Relaxed structures: TiNi2Si6

Films of TiNi2Si6 with (10-10) faces were cut to different thicknesses. Each has the bulk's composition, and bare surfaces. Indices refer to the conventional cell of the ordered crystal (P-3m1). The in-plane lattice was held at the bulk's, and all atoms relaxed.

The (10-10) surface of TiNi2Si6 (P-3m1), 6.4 Å film, relaxed in r2SCAN:
18
Lattice="3.6975 0 0 0 10.6982 0 0 0 18.3231" pbc="T T F"
Ni 0 1.539 6.531
Si 0 3.838 6.521
Si 0 9.886 6.523
Si 1.849 8.228 7.434
Si 1.849 2.566 7.457
Ti 1.849 5.341 7.653
Si 0 0.695 8.578
Si 0 6.898 8.61
Ni 0 9.124 8.741
Ni 1.849 1.575 9.582
Si 1.849 3.8 9.713
Si 1.849 10.004 9.745
Ti 0 5.358 10.67
Si 0 2.47 10.889
Si 0 8.132 10.866
Si 1.849 0.813 11.8
Si 1.849 6.86 11.802
Ni 1.849 9.159 11.792

The (10-10) surface of TiNi2Si6 (P-3m1), 6.4 Å film, relaxed in PBEsol:
18
Lattice="3.6867 0 0 0 10.6842 0 0 0 18.3231" pbc="T T F"
Ni 0 1.55 6.536
Si 0 9.895 6.517
Si 0 3.857 6.58
Si 1.843 8.214 7.427
Si 1.843 2.551 7.47
Ti 1.843 5.344 7.678
Si 0 0.705 8.586
Si 0 6.886 8.61
Ni 0 9.114 8.724
Ni 1.843 1.57 9.599
Si 1.843 3.798 9.714
Si 1.843 9.979 9.737
Ti 0 5.34 10.645
Si 0 2.47 10.896
Si 0 8.133 10.853
Si 1.843 6.827 11.743
Si 1.843 0.789 11.806
Ni 1.843 9.134 11.787

The (10-10) surface of TiNi2Si6 (P-3m1), 9.6 Å film, relaxed in r2SCAN:
27
Lattice="3.6975 0 0 0 10.6982 0 0 0 21.517" pbc="T T F"
Si 0 3.841 6.511
Si 0 9.891 6.512
Ni 0 1.543 6.557
Si 1.849 8.235 7.391
Si 1.849 2.568 7.464
Ti 1.849 5.349 7.644
Si 0 0.699 8.592
Si 0 6.888 8.601
Ni 0 9.126 8.735
Ni 1.849 1.597 9.639
Si 1.849 3.854 9.674
Si 1.849 9.98 9.728
Si 0 2.594 10.716
Ti 0 5.349 10.758
Si 0 8.104 10.801
Si 1.849 0.718 11.789
Si 1.849 6.844 11.843
Ni 1.849 9.101 11.878
Ni 0 1.572 12.782
Si 0 3.811 12.916
Si 0 9.999 12.925
Ti 1.849 5.349 13.873
Si 1.849 2.463 14.126
Si 1.849 8.13 14.053
Si 0 0.807 15.005
Si 0 6.858 15.006
Ni 0 9.155 14.96

The (10-10) surface of TiNi2Si6 (P-3m1), 9.6 Å film, relaxed in PBEsol:
27
Lattice="3.6867 0 0 0 10.6842 0 0 0 21.517" pbc="T T F"
Si 0 9.896 6.516
Ni 0 1.556 6.564
Si 0 3.861 6.556
Si 1.843 8.215 7.397
Si 1.843 2.566 7.481
Ti 1.843 5.35 7.668
Si 0 0.707 8.599
Si 0 6.87 8.612
Ni 0 9.114 8.73
Ni 1.843 1.603 9.648
Si 1.843 3.865 9.686
Si 1.843 9.965 9.727
Si 0 2.598 10.721
Ti 0 5.342 10.758
Si 0 8.086 10.796
Si 1.843 0.72 11.79
Si 1.843 6.819 11.831
Ni 1.843 9.082 11.869
Ni 0 1.57 12.787
Si 0 3.814 12.905
Si 0 9.977 12.918
Ti 1.843 5.334 13.849
Si 1.843 8.118 14.036
Si 1.843 2.469 14.12
Si 0 0.788 15.001
Si 0 6.824 14.961
Ni 0 9.129 14.953

The (10-10) surface of TiNi2Si6 (P-3m1), 12.8 Å film, relaxed in r2SCAN:
36
Lattice="3.6975 0 0 0 10.6982 0 0 0 24.7109" pbc="T T F"
Si 0 3.838 6.5
Si 0 9.89 6.494
Ni 0 1.542 6.562
Si 1.849 8.249 7.368
Si 1.849 2.56 7.46
Ti 1.849 5.349 7.641
Si 0 0.697 8.592
Si 0 6.893 8.57
Ni 0 9.129 8.727
Ni 1.849 1.597 9.667
Si 1.849 3.858 9.659
Si 1.849 9.976 9.722
Si 0 2.606 10.716
Ti 0 5.359 10.749
Si 0 8.105 10.778
Si 1.849 0.717 11.804
Si 1.849 6.833 11.831
Ni 1.849 9.105 11.877
Ni 0 1.594 12.834
Si 0 3.865 12.88
Si 0 9.981 12.907
Si 1.849 2.593 13.932
Ti 1.849 5.339 13.962
Si 1.849 8.093 13.995
Si 0 0.722 14.989
Ni 0 9.102 15.043
Si 0 6.84 15.052
Ni 1.849 1.569 15.984
Si 1.849 3.805 16.141
Si 1.849 10.001 16.119
Ti 0 5.35 17.07
Si 0 2.449 17.343
Si 0 8.138 17.251
Ni 1.849 9.156 18.149
Si 1.849 0.808 18.217
Si 1.849 6.86 18.211

The (10-10) surface of TiNi2Si6 (P-3m1), 12.8 Å film, relaxed in PBEsol:
36
Lattice="3.6867 0 0 0 10.6842 0 0 0 24.7109" pbc="T T F"
Si 0 9.895 6.502
Ni 0 1.555 6.574
Si 0 3.86 6.551
Si 1.843 8.23 7.379
Si 1.843 2.56 7.484
Ti 1.843 5.352 7.67
Si 0 0.706 8.605
Si 0 6.877 8.587
Ni 0 9.119 8.728
Ni 1.843 1.603 9.679
Si 1.843 3.871 9.676
Si 1.843 9.961 9.726
Si 0 2.612 10.727
Ti 0 5.352 10.753
Si 0 8.087 10.782
Si 1.843 0.719 11.806
Si 1.843 6.806 11.83
Ni 1.843 9.086 11.874
Ni 0 1.598 12.836
Si 0 3.878 12.881
Si 0 9.966 12.904
Si 1.843 2.597 13.929
Ti 1.843 5.332 13.957
Si 1.843 8.072 13.984
Si 0 0.723 14.985
Si 0 6.813 15.035
Ni 0 9.081 15.032
Ni 1.843 1.566 15.983
Si 1.843 3.807 16.124
Si 1.843 9.978 16.106
Ti 0 5.332 17.041
Si 0 8.125 17.227
Si 0 2.454 17.332
Ni 1.843 9.129 18.137
Si 1.843 0.789 18.209
Si 1.843 6.825 18.16
